Relaxed structures: SnSi3C2Ge2

In SnSi3C2Ge2, every Sn atom was replaced by Zr, Hf or Pb. Each began in the structure of SnSi3C2Ge2, and the atoms and the lattice relaxed within its symmetry.

ZrSi3C2Ge2 (P3m1), relaxed in PBEsol (GPAW):
{"group": "P3m1", "cell": {"a": 3.636, "c": 11.836}, "sites": [["C", "1a", 0, 0, 0.0085], ["C", "1b", "1/3", "2/3", 0.2427], ["Ge", "1a", 0, 0, 0.4843], ["Ge", "1c", "2/3", "1/3", 0.7664], ["Si", "1a", 0, 0, 0.6848], ["Si", "1b", "1/3", "2/3", 0.3991], ["Si", "1c", "2/3", "1/3", 0.9707], ["Zr", "1a", 0, 0, 0.1955]]}

HfSi3C2Ge2 (P3m1), relaxed in PBEsol (GPAW):
{"group": "P3m1", "cell": {"a": 3.63, "c": 11.812}, "sites": [["C", "1a", 0, 0, 0.0097], ["C", "1b", "1/3", "2/3", 0.2414], ["Ge", "1a", 0, 0, 0.4842], ["Ge", "1c", "2/3", "1/3", 0.7669], ["Hf", "1a", 0, 0, 0.195], ["Si", "1a", 0, 0, 0.685], ["Si", "1b", "1/3", "2/3", 0.3985], ["Si", "1c", "2/3", "1/3", 0.9713]]}

PbSi3C2Ge2 (P3m1), relaxed in PBEsol (GPAW):
{"group": "P3m1", "cell": {"a": 3.645, "c": 12.238}, "sites": [["C", "1a", 0, 0, 0.9988], ["C", "1b", "1/3", "2/3", 0.2567], ["Ge", "1a", 0, 0, 0.4915], ["Ge", "1c", "2/3", "1/3", 0.7628], ["Pb", "1a", 0, 0, 0.1882], ["Si", "1a", 0, 0, 0.6849], ["Si", "1b", "1/3", "2/3", 0.4101], ["Si", "1c", "2/3", "1/3", 0.959]]}
